Relaxed structures: GeSi2

In GeSi2, every Ge atom was replaced by C or Sn. Each began in the structure of GeSi2, and the atoms and the lattice relaxed within its symmetry.

SnSi2 (P3m1), held on the lattice of GeSi2, relaxed in PBEsol (VASP):
{"group": "P3m1", "cell": {"a": 3.893, "c": 9.528}, "sites": [["Si", "1a", 0, 0, 0.4988], ["Si", "1b", "1/3", "2/3", 0.1472], ["Si", "1b", "1/3", "2/3", 0.9125], ["Si", "1c", "2/3", "1/3", 0.8531], ["Sn", "1a", 0, 0, 0.2433], ["Sn", "1c", "2/3", "1/3", 0.595]]}
